Relaxed structures: AgInTe2

In AgInTe2, one In atom in 7 was replaced by Mg, Zn or Hg. All runs used one cell of 28 atoms, in which the atoms and the lattice relaxed.

Mg substituting for In in AgInTe2 (R-3m), 1 in 7, relaxed in r2SCAN (VASP):
{"group": "R-3", "cell": {"a": 11.254, "c": 20.693}, "sites": [["Ag", "3a", 0, 0, 0], ["Ag", "18f", 0.0455, 0.2389, 0.6671], ["In", "18f", 0.0494, 0.24, 0.1675], ["Mg", "3b", 0, 0, 0.5], ["Te", "6c", 0, 0, 0.2521], ["Te", "18f", 0.0445, 0.2345, 0.4158], ["Te", "18f", 0.0467, 0.237, 0.9177]]}

Mg substituting for In in AgInTe2 (R-3m), 1 in 7, relaxed in PBEsol (VASP):
{"group": "R-3", "cell": {"a": 11.112, "c": 20.323}, "sites": [["Ag", "3b", 0, 0, 0.5], ["Ag", "18f", 0.0453, 0.8064, 0.1673], ["In", "18f", 0.0496, 0.8101, 0.6673], ["Mg", "3a", 0, 0, 0], ["Te", "6c", 0, 0, 0.2447], ["Te", "18f", 0.0452, 0.812, 0.9132], ["Te", "18f", 0.0478, 0.8099, 0.4211]]}

Zn substituting for In in AgInTe2 (R-3m), 1 in 7, relaxed in r2SCAN (VASP):
{"group": "R-3", "cell": {"a": 11.208, "c": 20.67}, "sites": [["Ag", "3b", 0, 0, 0.5], ["Ag", "18f", 0.0419, 0.8032, 0.1678], ["In", "18f", 0.0513, 0.8104, 0.6669], ["Te", "6c", 0, 0, 0.2485], ["Te", "18f", 0.045, 0.8161, 0.9172], ["Te", "18f", 0.0507, 0.8109, 0.4187], ["Zn", "3a", 0, 0, 0]]}

Zn substituting for In in AgInTe2 (R-3m), 1 in 7, relaxed in PBEsol (VASP):
{"group": "R-3", "cell": {"a": 11.068, "c": 20.284}, "sites": [["Ag", "3b", 0, 0, 0.5], ["Ag", "18f", 0.0414, 0.8027, 0.168], ["In", "18f", 0.0516, 0.8111, 0.6669], ["Te", "6c", 0, 0, 0.2454], ["Te", "18f", 0.044, 0.8177, 0.9149], ["Te", "18f", 0.0512, 0.8109, 0.4218], ["Zn", "3a", 0, 0, 0]]}

Hg substituting for In in AgInTe2 (R-3m), 1 in 7, relaxed in r2SCAN (VASP):
{"group": "R-3", "cell": {"a": 11.257, "c": 20.755}, "sites": [["Ag", "3b", 0, 0, 0.5], ["Ag", "18f", 0.0472, 0.808, 0.1672], ["Hg", "3a", 0, 0, 0], ["In", "18f", 0.0485, 0.8087, 0.6673], ["Te", "6c", 0, 0, 0.2482], ["Te", "18f", 0.0452, 0.8046, 0.9133], ["Te", "18f", 0.046, 0.8095, 0.4175]]}

Hg substituting for In in AgInTe2 (R-3m), 1 in 7, relaxed in PBEsol (VASP):
{"group": "R-3", "cell": {"a": 11.108, "c": 20.393}, "sites": [["Ag", "3b", 0, 0, 0.5], ["Ag", "18f", 0.0468, 0.8078, 0.1673], ["Hg", "3a", 0, 0, 0], ["In", "18f", 0.0489, 0.8091, 0.6671], ["Te", "6c", 0, 0, 0.2453], ["Te", "18f", 0.0455, 0.8076, 0.911], ["Te", "18f", 0.0473, 0.8099, 0.4209]]}
